Computed properties of AlGa2P3O12 (C2)

This crystal was derived from GaAsO4 (P3121) by replacing As by P, then replacing 33.3% of the Ga by Al in an ordered pattern.

Structure relaxed by PBE in the program VASP. Also run on that structure: the hybrid HSE06@PBE (GPAW) and LAK (VASP). Relaxed separately: the machine-learned potential SevenNet-0.

Computing times, on virtual CPUs of a shared server
Method | k-points | One run
PBE (VASP) | 5×5×2 | not given
LAK (VASP) | 5×5×2 | not given
HSE06@PBE (GPAW) | 3×3×1 | 1.8 min on 4 CPUs
SevenNet-0 | n/a | under 1 s on 1 CPU
One run is the wall time to compute the 18-atom cell from scratch, at fixed geometry with those k-points, plus any analysis of its bands, orbitals and charges, which differs between methods.

The formation energy's elemental references include orthorhombic P.

The crystal is monoclinic, C2 (No. 5), with a = 8.717 Å, b = 5.023 Å, c = 11.207 Å, β = 90.7°. Its sites are O 4c (0.202, 0.056, 0.7082), 4c (0.415, 0.157, 0.3868), 4c (0.367, 0.778, 0.0404), 4c (0.142, 0.269, 0.4323), 4c (0.050, 0.638, 0.1065), 4c (0.206, 0.103, 0.2274); Al 2b (0, 0.462, 1/2); Ga 4c (0.233, 0.767, 0.1664); P 2a (0, 0.461, 0), 4c (0.265, 0.269, 0.3347). Al has 4 O at 1.75 to 1.76 Å; Ga has 4 O at 1.84 to 1.85 Å; P has 4 O at 1.54 to 1.55 Å.

Band gap (eV): PBE gives 4.65, HSE06@PBE gives 6.55, LAK gives 5.27
Formation energy (eV/atom): PBE gives −2.303, SevenNet-0 gives −2.339
Volume per atom (Å³): PBE gives 13.63, SevenNet-0 gives 13.69
Bulk modulus (GPa): SevenNet-0 gives 33
Harmonic-mean electron mass (m_e): PBE gives 0.578

In PBE the gap is indirect; the valence edge is mainly O p; the conduction edge is mainly O s and Ga s.

At 0 K, SevenNet-0 finds no imaginary vibration in a supercell of 72 atoms.